Relaxed structures: W5Mo3

One point defect at a time was put into W5Mo3: Mo vacancy; N interstitial. The perfect cell has 32 atoms. Its lattice was held, and the atoms relaxed.

W5Mo3 (R32), relaxed in r2SCAN:
{"group": "R32", "cell": {"a": 7.134, "c": 8.734}, "sites": [["Mo", "9e", 0, 0.251, 0.5], ["W", "6c", 0, 0, 0.2506], ["W", "9d", 0, 0.751, 0]]}

A neutral Mo vacancy in W5Mo3 (R32), 32-atom cell, relaxed in r2SCAN:
{"group": "C2", "cell": {"a": 10.088, "b": 14.269, "c": 8.734, "beta": 125.25}, "sites": [["Mo", "2a", 0, 0.3745, 0], ["Mo", "4c", 0.0609, 0.3127, 0.3738], ["Mo", "4c", 0.0612, 0.8132, 0.3743], ["Mo", "4c", 0.1885, 0.0629, 0.125], ["Mo", "4c", 0.1887, 0.5623, 0.1254], ["Mo", "4c", 0.2491, 0.1246, 0.5], ["W", "2b", 0, 0.1243, 0.5], ["W", "2b", 0, 0.6246, 0.5], ["W", "4c", 0, 0.4998, 0.7512], ["W", "4c", 0.0005, 0.9973, 0.2441], ["W", "4c", 0.0638, 0.188, 0.8754], ["W", "4c", 0.0644, 0.6878, 0.8767], ["W", "4c", 0.1858, 0.4374, 0.624], ["W", "4c", 0.1865, 0.9377, 0.6253], ["W", "4c", 0.2412, 0.8743, 0.0008], ["W", "4c", 0.2442, 0.7526, 0.2453], ["W", "4c", 0.2494, 0.2503, 0.2502]]}

A neutral Mo vacancy in W5Mo3 (R32), 32-atom cell, relaxed in PBEsol:
{"group": "C2", "cell": {"a": 10.038, "b": 14.198, "c": 8.691, "beta": 125.25}, "sites": [["Mo", "2b", 0, 0.3745, 0.5], ["Mo", "4c", 0.0608, 0.3128, 0.8737], ["Mo", "4c", 0.0614, 0.8131, 0.8745], ["Mo", "4c", 0.1886, 0.063, 0.6252], ["Mo", "4c", 0.1888, 0.5623, 0.6253], ["Mo", "4c", 0.2491, 0.1246, 0], ["W", "2a", 0, 0.1243, 0], ["W", "2a", 0, 0.6246, 0], ["W", "4c", 0.0003, 0.4997, 0.2516], ["W", "4c", 0.0008, 0.9976, 0.7443], ["W", "4c", 0.0639, 0.1881, 0.3756], ["W", "4c", 0.0642, 0.6877, 0.3765], ["W", "4c", 0.1859, 0.4375, 0.1238], ["W", "4c", 0.1864, 0.9377, 0.1254], ["W", "4c", 0.2401, 0.8743, 0.5008], ["W", "4c", 0.2445, 0.7523, 0.7462], ["W", "4c", 0.2495, 0.2504, 0.7502]]}

A neutral N interstitial in W5Mo3 (R32), 32-atom cell, relaxed in r2SCAN:
{"group": "R32", "cell": {"a": 14.269, "c": 8.734}, "sites": [["Mo", "9e", 0, 0.3756, 0.5], ["Mo", "9e", 0, 0.8613, 0.5], ["Mo", "18f", 0.0413, 0.8349, 0.8315], ["N", "3b", 0, 0, 0.5], ["W", "6c", 0, 0, 0.2609], ["W", "9d", 0, 0.1231, 0], ["W", "9d", 0, 0.6275, 0], ["W", "18f", 0.003, 0.5013, 0.7494], ["W", "18f", 0.0427, 0.2124, 0.3309]]}

A neutral N interstitial in W5Mo3 (R32), 32-atom cell, relaxed in PBEsol:
{"group": "R32", "cell": {"a": 14.198, "c": 8.691}, "sites": [["Mo", "9e", 0, 0.3756, 0.5], ["Mo", "9e", 0, 0.8608, 0.5], ["Mo", "18f", 0.0413, 0.8349, 0.8313], ["N", "3b", 0, 0, 0.5], ["W", "6c", 0, 0, 0.2617], ["W", "9d", 0, 0.1228, 0], ["W", "9d", 0, 0.6275, 0], ["W", "18f", 0.0033, 0.5014, 0.7493], ["W", "18f", 0.0424, 0.2121, 0.3313]]}
